Relaxed structures: Ga5Al3P5As3

In Ga5Al3P5As3, every P atom was replaced by N or Sb. Each began in the structure of Ga5Al3P5As3, and the atoms and the lattice relaxed within its symmetry.

Ga5Al3P5As3 (Pm), relaxed in r2SCAN (VASP):
{"group": "Pm", "cell": {"a": 7.934, "b": 3.911, "c": 11.125, "beta": 91.07}, "sites": [["Al", "1a", 0.6342, 0, 0.9379], ["Al", "1b", 0.3831, 0.5, 0.6938], ["Al", "1b", 0.6126, 0.5, 0.3053], ["As", "1a", 0.373, 0, 0.5618], ["As", "1a", 0.6206, 0, 0.4364], ["As", "1b", 0.8748, 0.5, 0.6937], ["Ga", "1a", 0.1214, 0, 0.428], ["Ga", "1a", 0.3699, 0, 0.064], ["Ga", "1a", 0.8782, 0, 0.5607], ["Ga", "1b", 0.1307, 0.5, 0.8241], ["Ga", "1b", 0.8763, 0.5, 0.1829], ["P", "1a", 0.1147, 0, 0.9466], ["P", "1a", 0.8881, 0, 0.058], ["P", "1b", 0.1309, 0.5, 0.3037], ["P", "1b", 0.3569, 0.5, 0.1897], ["P", "1b", 0.6348, 0.5, 0.8132]]}

Ga5Al3P5As3 (Pm), relaxed in PBEsol (Quantum ESPRESSO):
{"group": "Pm", "cell": {"a": 7.925, "b": 3.902, "c": 11.097, "beta": 91.14}, "sites": [["Al", "1a", 0.6337, 0, 0.9386], ["Al", "1b", 0.3831, 0.5, 0.6947], ["Al", "1b", 0.6127, 0.5, 0.3041], ["As", "1a", 0.3723, 0, 0.5618], ["As", "1a", 0.6208, 0, 0.436], ["As", "1b", 0.8759, 0.5, 0.6936], ["Ga", "1a", 0.121, 0, 0.4277], ["Ga", "1a", 0.3695, 0, 0.0641], ["Ga", "1a", 0.8786, 0, 0.5604], ["Ga", "1b", 0.1308, 0.5, 0.8247], ["Ga", "1b", 0.8767, 0.5, 0.1827], ["P", "1a", 0.1152, 0, 0.9464], ["P", "1a", 0.8881, 0, 0.0585], ["P", "1b", 0.1301, 0.5, 0.3039], ["P", "1b", 0.3564, 0.5, 0.1891], ["P", "1b", 0.6353, 0.5, 0.8137]]}

Ga5Al3N5As3 (Pm), relaxed in PBEsol (Quantum ESPRESSO):
{"group": "Pm", "cell": {"a": 7.412, "b": 3.31, "c": 9.824, "beta": 91.32}, "sites": [["Al", "1a", 0.6805, 0, 0.9611], ["Al", "1b", 0.4305, 0.5, 0.7691], ["Al", "1b", 0.5657, 0.5, 0.2332], ["As", "1a", 0.364, 0, 0.5852], ["As", "1a", 0.5864, 0, 0.4179], ["As", "1b", 0.8576, 0.5, 0.7096], ["Ga", "1a", 0.1349, 0, 0.3895], ["Ga", "1a", 0.3342, 0, 0.0566], ["Ga", "1a", 0.8721, 0, 0.5273], ["Ga", "1b", 0.1233, 0.5, 0.8563], ["Ga", "1b", 0.9057, 0.5, 0.1724], ["N", "1a", 0.0853, 0, 0.9668], ["N", "1a", 0.9208, 0, 0.0522], ["N", "1b", 0.1609, 0.5, 0.2733], ["N", "1b", 0.3154, 0.5, 0.1774], ["N", "1b", 0.6627, 0.5, 0.8522]]}

Ga5Al3Sb5As3 (Pm), relaxed in PBEsol (Quantum ESPRESSO):
{"group": "Pm", "cell": {"a": 8.511, "b": 4.215, "c": 11.935, "beta": 90.54}, "sites": [["Al", "1a", 0.6238, 0, 0.9368], ["Al", "1b", 0.3682, 0.5, 0.6749], ["Al", "1b", 0.6273, 0.5, 0.3294], ["As", "1a", 0.3786, 0, 0.5618], ["As", "1a", 0.6249, 0, 0.4454], ["As", "1b", 0.8772, 0.5, 0.677], ["Ga", "1a", 0.1266, 0, 0.4533], ["Ga", "1a", 0.3844, 0, 0.0517], ["Ga", "1a", 0.877, 0, 0.5616], ["Ga", "1b", 0.1226, 0.5, 0.7912], ["Ga", "1b", 0.8608, 0.5, 0.2054], ["Sb", "1a", 0.1267, 0, 0.9263], ["Sb", "1a", 0.869, 0, 0.0729], ["Sb", "1b", 0.122, 0.5, 0.3227], ["Sb", "1b", 0.3856, 0.5, 0.1849], ["Sb", "1b", 0.6254, 0.5, 0.8046]]}
